Relaxed structures: Cd6Zn2Se5Te3

In Cd6Zn2Se5Te3, every Zn atom was replaced by Be or Hg. Each began in the structure of Cd6Zn2Se5Te3, and the atoms and the lattice relaxed within its symmetry.

Cd6Zn2Se5Te3 (P3m1), relaxed in r2SCAN0:
{"group": "P3m1", "cell": {"a": 4.348, "c": 28.593}, "sites": [["Cd", "1a", 0, 0, 0.3629], ["Cd", "1a", 0, 0, 0.64], ["Cd", "1c", "2/3", "1/3", 0.24], ["Cd", "1c", "2/3", "1/3", 0.5018], ["Cd", "1c", "2/3", "1/3", 0.7625], ["Cd", "1c", "2/3", "1/3", 0.9943], ["Se", "1a", 0, 0, 0.2098], ["Se", "1a", 0, 0, 0.7321], ["Se", "1a", 0, 0, 0.9641], ["Se", "1c", "2/3", "1/3", 0.3325], ["Se", "1c", "2/3", "1/3", 0.8552], ["Te", "1a", 0, 0, 0.4615], ["Te", "1c", "2/3", "1/3", 0.0932], ["Te", "1c", "2/3", "1/3", 0.5998], ["Zn", "1a", 0, 0, 0.1238], ["Zn", "1a", 0, 0, 0.8783]]}

Cd6Be2Se5Te3 (P3m1), unstable to distortion according to a learned potential, relaxed in r2SCAN0:
{"group": "P3m1", "cell": {"a": 4.257, "c": 28.347}, "sites": [["Be", "1a", 0, 0, 0.1217], ["Be", "1a", 0, 0, 0.8845], ["Cd", "1a", 0, 0, 0.3601], ["Cd", "1a", 0, 0, 0.6439], ["Cd", "1c", "2/3", "1/3", 0.2336], ["Cd", "1c", "2/3", "1/3", 0.5024], ["Cd", "1c", "2/3", "1/3", 0.7699], ["Cd", "1c", "2/3", "1/3", 0.9956], ["Se", "1a", 0, 0, 0.1999], ["Se", "1a", 0, 0, 0.7359], ["Se", "1a", 0, 0, 0.9619], ["Se", "1c", "2/3", "1/3", 0.3261], ["Se", "1c", "2/3", "1/3", 0.8628], ["Te", "1a", 0, 0, 0.4585], ["Te", "1c", "2/3", "1/3", 0.0946], ["Te", "1c", "2/3", "1/3", 0.6002]]}

Cd6Be2Se5Te3 (P3m1), unstable to distortion according to a learned potential, relaxed in HSE06:
{"group": "P3m1", "cell": {"a": 4.275, "c": 28.459}, "sites": [["Be", "1a", 0, 0, 0.1214], ["Be", "1a", 0, 0, 0.8847], ["Cd", "1a", 0, 0, 0.36], ["Cd", "1a", 0, 0, 0.644], ["Cd", "1c", "2/3", "1/3", 0.2333], ["Cd", "1c", "2/3", "1/3", 0.5023], ["Cd", "1c", "2/3", "1/3", 0.7701], ["Cd", "1c", "2/3", "1/3", 0.9956], ["Se", "1a", 0, 0, 0.1994], ["Se", "1a", 0, 0, 0.7361], ["Se", "1a", 0, 0, 0.9619], ["Se", "1c", "2/3", "1/3", 0.3259], ["Se", "1c", "2/3", "1/3", 0.8632], ["Te", "1a", 0, 0, 0.4586], ["Te", "1c", "2/3", "1/3", 0.0948], ["Te", "1c", "2/3", "1/3", 0.6003]]}

Cd6Hg2Se5Te3 (P3m1), relaxed in r2SCAN0:
{"group": "P3m1", "cell": {"a": 4.435, "c": 28.968}, "sites": [["Cd", "1a", 0, 0, 0.3663], ["Cd", "1a", 0, 0, 0.6356], ["Cd", "1c", "2/3", "1/3", 0.2471], ["Cd", "1c", "2/3", "1/3", 0.5012], ["Cd", "1c", "2/3", "1/3", 0.7541], ["Cd", "1c", "2/3", "1/3", 0.9934], ["Hg", "1a", 0, 0, 0.1283], ["Hg", "1a", 0, 0, 0.8741], ["Se", "1a", 0, 0, 0.22], ["Se", "1a", 0, 0, 0.7269], ["Se", "1a", 0, 0, 0.9662], ["Se", "1c", "2/3", "1/3", 0.3388], ["Se", "1c", "2/3", "1/3", 0.8459], ["Te", "1a", 0, 0, 0.464], ["Te", "1c", "2/3", "1/3", 0.0914], ["Te", "1c", "2/3", "1/3", 0.5984]]}

Cd6Hg2Se5Te3 (P3m1), relaxed in HSE06:
{"group": "P3m1", "cell": {"a": 4.462, "c": 29.139}, "sites": [["Cd", "1a", 0, 0, 0.3665], ["Cd", "1a", 0, 0, 0.6353], ["Cd", "1c", "2/3", "1/3", 0.2473], ["Cd", "1c", "2/3", "1/3", 0.5012], ["Cd", "1c", "2/3", "1/3", 0.754], ["Cd", "1c", "2/3", "1/3", 0.9936], ["Hg", "1a", 0, 0, 0.1282], ["Hg", "1a", 0, 0, 0.8741], ["Se", "1a", 0, 0, 0.22], ["Se", "1a", 0, 0, 0.7266], ["Se", "1a", 0, 0, 0.9662], ["Se", "1c", "2/3", "1/3", 0.339], ["Se", "1c", "2/3", "1/3", 0.8458], ["Te", "1a", 0, 0, 0.4642], ["Te", "1c", "2/3", "1/3", 0.0915], ["Te", "1c", "2/3", "1/3", 0.5983]]}
